Relaxed structures: GaS

Shear strain was applied to GaS between [11-20] and [1-100]. The strain is the decrease of the right angle between them, in hundredths of a radian. Only the atoms relaxed in the strained cells.

GaS (P63/mmc), +2.25% shear strain between [11-20] and [1-100], relaxed in HSE06+D3 (VASP):
{"group": "P2_1/m", "cell": {"a": 3.549, "b": 15.801, "c": 3.584, "beta": 119.03}, "sites": [["Ga", "4f", 0.0068, 0.1723, 0.0147], ["S", "4f", 0.3402, 0.1049, 0.6776]]}

GaS (P63/mmc), +2.25% shear strain between [11-20] and [1-100], relaxed in rev-vdW-DF2 (VASP):
{"group": "P2_1/m", "cell": {"a": 3.57, "b": 15.409, "c": 3.605, "beta": 119.03}, "sites": [["Ga", "4f", 0.0001, 0.1704, 0.0052], ["S", "4f", 0.3335, 0.0997, 0.6682]]}

GaS (P63/mmc), +2.25% shear strain between [11-20] and [1-100], relaxed in r2SCAN+D3(BJ) (VASP):
{"group": "P2_1/m", "cell": {"a": 3.542, "b": 15.484, "c": 3.577, "beta": 119.03}, "sites": [["Ga", "4f", 0.0024, 0.1714, 0.013], ["S", "4f", 0.3358, 0.1023, 0.6757]]}

GaS (P63/mmc), +4.5% shear strain between [11-20] and [1-100], relaxed in HSE06+D3 (VASP):
{"group": "P2_1/m", "cell": {"a": 3.514, "b": 15.801, "c": 3.585, "beta": 118.05}, "sites": [["Ga", "4f", 0.0047, 0.6723, 0.9813], ["S", "4f", 0.3291, 0.1049, 0.6781]]}

GaS (P63/mmc), +4.5% shear strain between [11-20] and [1-100], relaxed in rev-vdW-DF2 (VASP):
{"group": "P2_1/m", "cell": {"a": 3.535, "b": 15.409, "c": 3.606, "beta": 118.05}, "sites": [["Ga", "4f", 0.002, 0.6704, 0.9842], ["S", "4f", 0.3318, 0.0997, 0.6752]]}

GaS (P63/mmc), +4.5% shear strain between [11-20] and [1-100], relaxed in r2SCAN+D3(BJ) (VASP):
{"group": "P2_1/m", "cell": {"a": 3.508, "b": 15.484, "c": 3.578, "beta": 118.05}, "sites": [["Ga", "4f", 0.0046, 0.6714, 0.9838], ["S", "4f", 0.3293, 0.1023, 0.6753]]}

GaS (P63/mmc), +6.75% shear strain between [11-20] and [1-100], relaxed in HSE06+D3 (VASP):
{"group": "P2_1/m", "cell": {"a": 3.479, "b": 15.801, "c": 3.586, "beta": 117.07}, "sites": [["Ga", "4f", 0.0085, 0.6723, 0.9735], ["S", "4f", 0.3257, 0.105, 0.6822]]}

GaS (P63/mmc), +6.75% shear strain between [11-20] and [1-100], relaxed in rev-vdW-DF2 (VASP):
{"group": "P2_1/m", "cell": {"a": 3.5, "b": 15.409, "c": 3.607, "beta": 117.07}, "sites": [["Ga", "4f", 0.0054, 0.6704, 0.9752], ["S", "4f", 0.3291, 0.0998, 0.6806]]}

GaS (P63/mmc), +6.75% shear strain between [11-20] and [1-100], relaxed in r2SCAN+D3(BJ) (VASP):
{"group": "P2_1/m", "cell": {"a": 3.473, "b": 15.484, "c": 3.579, "beta": 117.07}, "sites": [["Ga", "4f", 0.0052, 0.6714, 0.9762], ["S", "4f", 0.3291, 0.1023, 0.6793]]}
